Relaxed structures: C20H10N2

Hydrostatic pressure was applied to C20H10N2. The atoms and the lattice relaxed at each pressure.

C20H10N2 (P-1), at 4.5 GPa, relaxed in PBEsol+D3 (SIESTA):
{"group": "P-1", "cell": {"a": 3.377, "b": 11.996, "c": 12.807, "alpha": 96.16, "beta": 91.6, "gamma": 91.36}, "sites": [["C", "2i", 0.0041, 0.1826, 0.1194], ["C", "2i", 0.0524, 0.8621, 0.7838], ["C", "2i", 0.0712, 0.6586, 0.9881], ["C", "2i", 0.1031, 0.0307, 0.2284], ["C", "2i", 0.1139, 0.2794, 0.9301], ["C", "2i", 0.1274, 0.7051, 0.8913], ["C", "2i", 0.1291, 0.3314, 0.6506], ["C", "2i", 0.1948, 0.3818, 0.5598], ["C", "2i", 0.1955, 0.121, 0.0341], ["C", "2i", 0.2409, 0.8028, 0.697], ["C", "2i", 0.2496, 0.1687, 0.9412], ["C", "2i", 0.2576, 0.2196, 0.6594], ["C", "2i", 0.2991, 0.8513, 0.6027], ["C", "2i", 0.3142, 0.6454, 0.8051], ["C", "2i", 0.3718, 0.69, 0.7072], ["C", "2i", 0.3846, 0.3227, 0.4723], ["C", "2i", 0.4414, 0.3707, 0.3779], ["C", "2i", 0.4449, 0.1597, 0.5769], ["C", "2i", 0.4691, 0.538, 0.8183], ["C", "2i", 0.4908, 0.7918, 0.5188], ["H", "2i", 0.0346, 0.624, 0.2833], ["H", "2i", 0.1009, 0.4692, 0.5537], ["H", "2i", 0.1627, 0.3174, 0.8558], ["H", "2i", 0.1802, 0.5731, 0.998], ["H", "2i", 0.1964, 0.9382, 0.5956], ["H", "2i", 0.2046, 0.1799, 0.7326], ["H", "2i", 0.2985, 0.0351, 0.0449], ["H", "2i", 0.3412, 0.4574, 0.369], ["H", "2i", 0.4121, 0.1235, 0.8753], ["H", "2i", 0.4425, 0.9257, 0.4145], ["N", "2i", 0.2534, 0.9431, 0.2362], ["N", "2i", 0.3826, 0.5496, 0.1725]]}

C20H10N2 (P-1), at 6 GPa, relaxed in r2SCAN+D3(BJ) (our DFT code):
{"group": "P-1", "cell": {"a": 3.429, "b": 11.755, "c": 12.849, "alpha": 96.06, "beta": 90.98, "gamma": 90.84}, "sites": [["C", "2i", 0.0007, 0.182, 0.1214], ["C", "2i", 0.0543, 0.8636, 0.7839], ["C", "2i", 0.0816, 0.6595, 0.9854], ["C", "2i", 0.0953, 0.278, 0.9341], ["C", "2i", 0.0974, 0.0283, 0.228], ["C", "2i", 0.1337, 0.7052, 0.8894], ["C", "2i", 0.1549, 0.3311, 0.6451], ["C", "2i", 0.1902, 0.1208, 0.037], ["C", "2i", 0.2099, 0.3807, 0.5557], ["C", "2i", 0.2366, 0.1678, 0.9458], ["C", "2i", 0.2391, 0.8041, 0.6982], ["C", "2i", 0.2893, 0.2197, 0.6545], ["C", "2i", 0.2936, 0.8526, 0.6052], ["C", "2i", 0.3172, 0.6452, 0.8046], ["C", "2i", 0.3731, 0.6907, 0.7084], ["C", "2i", 0.393, 0.3214, 0.4688], ["C", "2i", 0.4437, 0.3692, 0.376], ["C", "2i", 0.4673, 0.1591, 0.5733], ["C", "2i", 0.471, 0.5373, 0.8176], ["C", "2i", 0.4773, 0.7931, 0.5219], ["H", "2i", 0.0035, 0.3758, 0.7096], ["H", "2i", 0.1152, 0.4666, 0.5499], ["H", "2i", 0.1308, 0.3136, 0.861], ["H", "2i", 0.1897, 0.9379, 0.598], ["H", "2i", 0.1907, 0.5755, 0.9949], ["H", "2i", 0.251, 0.1829, 0.7267], ["H", "2i", 0.2961, 0.0367, 0.0473], ["H", "2i", 0.3407, 0.4543, 0.3679], ["H", "2i", 0.3893, 0.1227, 0.882], ["H", "2i", 0.4184, 0.9248, 0.4188], ["N", "2i", 0.237, 0.9409, 0.2367], ["N", "2i", 0.3873, 0.5493, 0.1721]]}

C20H10N2 (P-1), at 6 GPa, relaxed in rVV10 (VASP):
{"group": "P-1", "cell": {"a": 3.448, "b": 11.769, "c": 12.901, "alpha": 96.14, "beta": 90.9, "gamma": 90.95}, "sites": [["C", "2i", 0.0019, 0.1822, 0.1212], ["C", "2i", 0.0532, 0.8639, 0.784], ["C", "2i", 0.0801, 0.6583, 0.9856], ["C", "2i", 0.0976, 0.279, 0.9336], ["C", "2i", 0.0996, 0.0279, 0.2276], ["C", "2i", 0.1325, 0.7045, 0.8894], ["C", "2i", 0.1492, 0.3306, 0.6462], ["C", "2i", 0.1918, 0.121, 0.0364], ["C", "2i", 0.2046, 0.3807, 0.5566], ["C", "2i", 0.2394, 0.1685, 0.9452], ["C", "2i", 0.2397, 0.8044, 0.6981], ["C", "2i", 0.2845, 0.2188, 0.6553], ["C", "2i", 0.2951, 0.8531, 0.605], ["C", "2i", 0.3171, 0.6443, 0.8042], ["C", "2i", 0.3727, 0.6904, 0.708], ["C", "2i", 0.3895, 0.3214, 0.4695], ["C", "2i", 0.4424, 0.3697, 0.3766], ["C", "2i", 0.4633, 0.1581, 0.5736], ["C", "2i", 0.4713, 0.5361, 0.8169], ["C", "2i", 0.4807, 0.7937, 0.5215], ["H", "2i", 0.0036, 0.625, 0.2892], ["H", "2i", 0.1091, 0.467, 0.5511], ["H", "2i", 0.1334, 0.3149, 0.8605], ["H", "2i", 0.1891, 0.5738, 0.995], ["H", "2i", 0.1913, 0.9389, 0.598], ["H", "2i", 0.2462, 0.1818, 0.7276], ["H", "2i", 0.2974, 0.0363, 0.0463], ["H", "2i", 0.3399, 0.4553, 0.3689], ["H", "2i", 0.3932, 0.1235, 0.8811], ["H", "2i", 0.4223, 0.9262, 0.4186], ["N", "2i", 0.2408, 0.9399, 0.2361], ["N", "2i", 0.3854, 0.5512, 0.1728]]}

C20H10N2 (P-1), at 6 GPa, relaxed in HSE06+D3(BJ) (our DFT code):
{"group": "P-1", "cell": {"a": 3.426, "b": 11.735, "c": 12.863, "alpha": 95.92, "beta": 90.66, "gamma": 90.67}, "sites": [["C", "2i", 0.0009, 0.1822, 0.1218], ["C", "2i", 0.053, 0.8634, 0.7839], ["C", "2i", 0.0825, 0.6591, 0.985], ["C", "2i", 0.0958, 0.2787, 0.935], ["C", "2i", 0.1006, 0.0281, 0.2276], ["C", "2i", 0.135, 0.7052, 0.889], ["C", "2i", 0.1538, 0.331, 0.6443], ["C", "2i", 0.1909, 0.1211, 0.0372], ["C", "2i", 0.2092, 0.3806, 0.5554], ["C", "2i", 0.2379, 0.1683, 0.9466], ["C", "2i", 0.2384, 0.8043, 0.6983], ["C", "2i", 0.2879, 0.2193, 0.6535], ["C", "2i", 0.2929, 0.8527, 0.6054], ["C", "2i", 0.3186, 0.6456, 0.8044], ["C", "2i", 0.3728, 0.6911, 0.7084], ["C", "2i", 0.393, 0.3211, 0.4684], ["C", "2i", 0.4439, 0.3691, 0.3759], ["C", "2i", 0.4664, 0.1589, 0.5727], ["C", "2i", 0.474, 0.5372, 0.817], ["C", "2i", 0.4771, 0.7932, 0.5224], ["H", "2i", 0.003, 0.3757, 0.7089], ["H", "2i", 0.1155, 0.4669, 0.5498], ["H", "2i", 0.1319, 0.3146, 0.8621], ["H", "2i", 0.1888, 0.9382, 0.5984], ["H", "2i", 0.1922, 0.575, 0.9945], ["H", "2i", 0.2494, 0.1823, 0.7256], ["H", "2i", 0.2962, 0.0366, 0.0471], ["H", "2i", 0.3416, 0.4545, 0.3682], ["H", "2i", 0.3906, 0.1234, 0.8826], ["H", "2i", 0.4202, 0.9252, 0.4194], ["N", "2i", 0.2383, 0.9408, 0.2359], ["N", "2i", 0.3855, 0.5494, 0.173]]}

C20H10N2 (P-1), at 6 GPa, relaxed in PBEsol+D3 (SIESTA):
{"group": "P-1", "cell": {"a": 3.335, "b": 11.805, "c": 12.783, "alpha": 96.36, "beta": 92.04, "gamma": 91.74}, "sites": [["C", "2i", 0.0048, 0.1808, 0.1202], ["C", "2i", 0.0531, 0.8639, 0.7829], ["C", "2i", 0.0693, 0.659, 0.9881], ["C", "2i", 0.1031, 0.0277, 0.2297], ["C", "2i", 0.1151, 0.2771, 0.9304], ["C", "2i", 0.1255, 0.7054, 0.891], ["C", "2i", 0.1285, 0.3337, 0.6506], ["C", "2i", 0.1923, 0.3843, 0.5596], ["C", "2i", 0.1989, 0.1178, 0.0358], ["C", "2i", 0.2428, 0.8035, 0.6966], ["C", "2i", 0.2523, 0.1652, 0.9425], ["C", "2i", 0.2593, 0.2208, 0.6598], ["C", "2i", 0.3004, 0.8525, 0.6023], ["C", "2i", 0.3141, 0.6444, 0.8053], ["C", "2i", 0.3732, 0.6892, 0.7073], ["C", "2i", 0.3822, 0.3243, 0.472], ["C", "2i", 0.4372, 0.3725, 0.3774], ["C", "2i", 0.4455, 0.1596, 0.5773], ["C", "2i", 0.4705, 0.536, 0.8193], ["C", "2i", 0.4931, 0.7918, 0.5187], ["H", "2i", 0.0358, 0.6212, 0.2833], ["H", "2i", 0.0992, 0.473, 0.5537], ["H", "2i", 0.1625, 0.3148, 0.8556], ["H", "2i", 0.1788, 0.5724, 0.9986], ["H", "2i", 0.1963, 0.9404, 0.595], ["H", "2i", 0.2103, 0.1814, 0.7336], ["H", "2i", 0.3027, 0.031, 0.0475], ["H", "2i", 0.3361, 0.4602, 0.3679], ["H", "2i", 0.4164, 0.1194, 0.8768], ["H", "2i", 0.439, 0.9267, 0.4139], ["N", "2i", 0.2561, 0.9391, 0.2369], ["N", "2i", 0.3788, 0.5525, 0.171]]}
